Computed properties of BaSrMn2O6 (P4/mmm)

This crystal was modelled from BaSrV2O6 (P4/mmm; itself made from SrVO3 by substitution) by replacing V by Ta, then replacing Ta by Mn.

PBEsol: plane-wave DFT (VASP), gave the structure
MACE-MPA-0: machine-learned potential, relaxed for itself
rSCAN: meta-GGA DFT (VASP), at the PBEsol geometry

Computing times, on virtual CPUs of a shared server
Method | k-points | One run
PBEsol (VASP) | 8×8×4 | 4.3 min on 2 CPUs
rSCAN (VASP) | 8×8×4 | 16 min on 2 CPUs
MACE-MPA-0 | n/a | under 1 s on 1 CPU
One run is the wall time to compute the 10-atom cell from scratch, at fixed geometry with those k-points, plus any analysis of its bands, orbitals and charges, which differs between methods.

The density of states is a broadened average over interpolated bands, and can be 20% or more from the value at the Fermi level itself. PBEsol often misses the gap of magnetic compounds like this one. The formation energy's elemental references include antiferromagnetic fcc Mn. Bulk BaSrMn2O6 was computed with parallel spins. At its relaxed geometry under PBEsol, one antiparallel start ends about 135 meV per magnetic atom lower, so the moment, gap and stability given are not the ground state's.

The crystal is tetragonal (P4/mmm). Its primitive cell in extended XYZ format, in Å:
10
Lattice="3.8476 0 0 0 0 -3.8476 0 7.6796 0" pbc="T T T"
O 1.924 1.844 0
O 1.924 0 -1.924
O 0 1.844 -1.924
O 1.924 5.836 0
O 1.924 3.84 -1.924
O 0 5.836 -1.924
Mn 1.924 1.885 -1.924
Mn 1.924 5.795 -1.924
Sr 0 0 0
Ba 0 3.84 0

Formation energy (eV/atom): PBEsol gives −2.291
Spin moment per atom (μB): PBEsol gives 0.60, rSCAN gives 0.62
Volume per atom (Å³): PBEsol gives 11.37, MACE-MPA-0 gives 12.36
Density of states at E_F (states/eV per atom): PBEsol gives 0.34, rSCAN gives 0.17

It has no band gap in PBEsol, and the states at the Fermi level are mainly Mn d and O p.

A sample of this composition has been made, with a cell that fits P63/mmc (Bujakiewicz-Koronska et al., 2016).

At 0 K, MACE-MPA-0 finds it unstable, with imaginary vibration at the zone centre (down to 119i cm⁻¹).